Relaxed structures: Li4CaCdGe2

Biaxial strain was applied to Li4CaCdGe2 in the (0001) plane. Positive strain is tensile. Indices refer to the conventional cell of the ordered crystal (R-3m). On the cubic axes of the simpler crystal in which Ca and Cd aren't told apart, (0001) is of the type {111}. The atoms and the rest of the lattice relaxed, so that the only stress is the imposed one.

Li4CaCdGe2 (R-3m), -2% biaxial strain in the (0001) plane, relaxed in PBE (GPAW):
{"group": "R-3m", "cell": {"a": 4.539, "c": 23.822}, "sites": [["Ca", "3a", 0, 0, 0], ["Cd", "3b", 0, 0, 0.5], ["Ge", "6c", 0, 0, 0.2532], ["Li", "6c", 0, 0, 0.1295], ["Li", "6c", 0, 0, 0.3906]]}

Li4CaCdGe2 (R-3m), -1% biaxial strain in the (0001) plane, relaxed in PBE (GPAW):
{"group": "R-3m", "cell": {"a": 4.585, "c": 23.55}, "sites": [["Ca", "3a", 0, 0, 0], ["Cd", "3b", 0, 0, 0.5], ["Ge", "6c", 0, 0, 0.2538], ["Li", "6c", 0, 0, 0.1305], ["Li", "6c", 0, 0, 0.3889]]}

Li4CaCdGe2 (R-3m), +1% biaxial strain in the (0001) plane, relaxed in PBE (GPAW):
{"group": "R-3m", "cell": {"a": 4.678, "c": 23.167}, "sites": [["Ca", "3a", 0, 0, 0], ["Cd", "3b", 0, 0, 0.5], ["Ge", "6c", 0, 0, 0.255], ["Li", "6c", 0, 0, 0.1324], ["Li", "6c", 0, 0, 0.3861]]}

Li4CaCdGe2 (R-3m), +2% biaxial strain in the (0001) plane, relaxed in PBE (GPAW):
{"group": "R-3m", "cell": {"a": 4.724, "c": 23.037}, "sites": [["Ca", "3a", 0, 0, 0], ["Cd", "3b", 0, 0, 0.5], ["Ge", "6c", 0, 0, 0.2556], ["Li", "6c", 0, 0, 0.1333], ["Li", "6c", 0, 0, 0.3851]]}

Li4CaCdGe2 (R-3m), +2% biaxial strain in the (0001) plane, other dimensions held, relaxed in PBE (GPAW):
{"group": "R-3m", "cell": {"a": 4.724, "c": 23.338}, "sites": [["Ca", "3a", 0, 0, 0], ["Cd", "3b", 0, 0, 0.5], ["Ge", "6c", 0, 0, 0.2556], ["Li", "6c", 0, 0, 0.1328], ["Li", "6c", 0, 0, 0.3864]]}
